Relaxed structures: TaI3Br

In TaI3Br, a fraction x of the Ta atoms was replaced by Nb. Every composition used one cell of 10 atoms with 2 of these sites, and the atoms and the lattice relaxed.

TaI3Br (C2/m), relaxed in HSE06+D3 (VASP):
{"group": "C2/m", "cell": {"a": 13.485, "b": 7.502, "c": 9.458, "beta": 130.68}, "sites": [["Br", "4i", 0.1973, 0, 0.1562], ["I", "4i", 0.1838, 0.5, 0.1453], ["I", "8j", 0.0335, 0.2458, 0.3105], ["Ta", "4g", 0, 0.2064, 0]]}

TaI3Br (C2/m), relaxed in r2SCAN+rVV10 (our DFT code):
{"group": "C2/m", "cell": {"a": 13.076, "b": 7.511, "c": 9.304, "beta": 131.45}, "sites": [["Br", "4i", 0.2067, 0, 0.1635], ["I", "4i", 0.1933, 0.5, 0.1522], ["I", "8j", 0.0369, 0.2464, 0.3193], ["Ta", "4g", 0, 0.207, 0]]}

TaNbI6Br2 (C2), relaxed in rVV10 (our DFT code):
{"group": "C2", "cell": {"a": 13.006, "b": 7.629, "c": 9.327, "beta": 131.69}, "sites": [["Br", "4c", 0.2115, 0.9965, 0.166], ["I", "4c", 0.0389, 0.7536, 0.3244], ["I", "4c", 0.0392, 0.2478, 0.3244], ["I", "4c", 0.1988, 0.502, 0.1558], ["Nb", "2a", 0, 0.2084, 0], ["Ta", "2a", 0, 0.7919, 0]]}

TaNbI6Br2 (C2), relaxed in r2SCAN+D3(BJ) (our DFT code):
{"group": "C2", "cell": {"a": 13.123, "b": 7.549, "c": 9.338, "beta": 131.43}, "sites": [["Br", "4c", 0.2053, 0.9962, 0.1622], ["I", "4c", 0.0367, 0.7544, 0.3186], ["I", "4c", 0.037, 0.2473, 0.3189], ["I", "4c", 0.1931, 0.5021, 0.1521], ["Nb", "2a", 0, 0.208, 0], ["Ta", "2a", 0, 0.792, 0]]}

TaNbI6Br2 (C2), relaxed in r2SCAN+rVV10 (our DFT code):
{"group": "C2", "cell": {"a": 13.05, "b": 7.538, "c": 9.309, "beta": 131.53}, "sites": [["Br", "4c", 0.2069, 0.9963, 0.1632], ["I", "4c", 0.0375, 0.7542, 0.3201], ["I", "4c", 0.0378, 0.2475, 0.3203], ["I", "4c", 0.1944, 0.502, 0.1527], ["Nb", "2a", 0, 0.2079, 0], ["Ta", "2a", 0, 0.7921, 0]]}

NbI3Br (C2/m), relaxed in rVV10 (our DFT code):
{"group": "C2/m", "cell": {"a": 12.977, "b": 7.645, "c": 9.329, "beta": 131.77}, "sites": [["Br", "4i", 0.212, 0, 0.1656], ["I", "4i", 0.2003, 0.5, 0.1564], ["I", "8j", 0.04, 0.2476, 0.3253], ["Nb", "4g", 0, 0.2084, 0]]}

NbI3Br (C2/m), relaxed in r2SCAN+D3(BJ) (our DFT code):
{"group": "C2/m", "cell": {"a": 13.092, "b": 7.565, "c": 9.34, "beta": 131.52}, "sites": [["Br", "4i", 0.206, 0, 0.1621], ["I", "4i", 0.1946, 0.5, 0.1527], ["I", "8j", 0.0378, 0.2469, 0.3198], ["Nb", "4g", 0, "5/24", 0]]}

NbI3Br (C2/m), relaxed in r2SCAN+rVV10 (our DFT code):
{"group": "C2/m", "cell": {"a": 13.026, "b": 7.556, "c": 9.313, "beta": 131.61}, "sites": [["Br", "4i", 0.2075, 0, 0.163], ["I", "4i", 0.1959, 0.5, 0.1534], ["I", "8j", 0.0385, 0.247, 0.3212], ["Nb", "4g", 0, 0.2082, 0]]}
